Relaxed structures: AgCl

One point defect at a time was put into AgCl: Cl interstitial; Li interstitial. The perfect cell has 32 atoms. Its lattice was held, and the atoms relaxed.

A neutral Cl interstitial in AgCl (Fm-3m), 32-atom cell, relaxed in PBEsol:
33
Lattice="7.4265 0 5.8202 -0.2682 -7.704 5.4409 7.9628 0 -5.0617" pbc="T T T"
Cl 7.685 -0.986 -3.513
Ag 6.799 -0.968 -1.054
Ag 10.476 -1.013 -1.002
Ag 2.743 -0.945 -0.971
Ag 6.557 -4.778 -0.652
Cl 8.625 -2.898 -0.717
Cl 12.494 -0.956 0.522
Ag 5.01 -3.063 1.211
Cl 10.707 -4.699 1.428
Ag 5.021 -6.575 1.459
Cl 3.185 -0.912 1.477
Ag 1.405 -2.935 1.673
Cl 6.635 -1.002 1.729
Ag 12.713 -3.044 1.846
Cl 6.978 -4.962 1.943
Ag 8.664 -2.988 1.949
Ag 9.029 -6.668 2.034
Cl 10.029 -0.931 2.392
Ag 2.444 -4.936 3.724
Cl 4.445 -3.401 3.657
Cl 12.229 -6.209 4.041
Cl 4.643 -6.845 4.111
Ag 10.152 -4.764 4.101
Cl 0.593 -6.588 4.304
Ag 6.715 -0.985 4.344
Cl 12.288 -2.759 4.483
Cl 8.403 -6.785 4.709
Cl 8.326 -3.048 4.664
Ag 6.279 -4.783 4.773
Ag 4.823 -6.564 6.659
Cl 10.417 -4.945 6.86
Cl 6.748 -4.634 7.345
Ag 8.319 -6.656 7.373

A neutral Li interstitial in AgCl (Fm-3m), 32-atom cell, relaxed in PBEsol:
33
Lattice="7.4265 0 5.8202 -0.2682 -7.704 5.4409 7.9628 0 -5.0617" pbc="T T T"
Ag 10.492 -0.531 -1.546
Ag 6.805 -0.688 -1.4
Cl 8.863 -2.642 -1.303
Ag 6.867 -4.473 -0.654
Li 12.53 -0.994 0.495
Cl 2.881 -1.304 1.037
Ag 4.788 -3.219 1.091
Cl 6.69 -1.304 1.225
Ag 8.641 -3.228 1.354
Ag 12.474 -3.657 1.642
Cl 10.548 -1.206 1.624
Cl 2.93 -5.059 1.754
Cl 14.392 -1.206 1.814
Cl 6.571 -5.059 1.934
Ag 8.447 -7 2.056
Ag 4.726 -6.954 2.336
Cl 10.339 -5.077 2.299
Ag 6.797 -0.531 3.726
Cl 4.642 -2.69 4.049
Cl 8.394 -2.642 4.128
Cl 12.346 -2.791 4.239
Ag 10.451 -0.688 4.234
Cl 0.823 -6.537 4.451
Ag 2.636 -4.471 4.614
Cl 8.402 -6.537 4.825
Ag 6.583 -4.471 4.808
Cl 12.315 -6.675 4.871
Cl 4.602 -6.363 4.859
Ag 10.316 -4.473 4.97
Ag 8.354 -3.228 6.794
Ag 4.478 -7.131 7.373
Ag 8.477 -7 7.511
Cl 6.571 -5.077 7.567
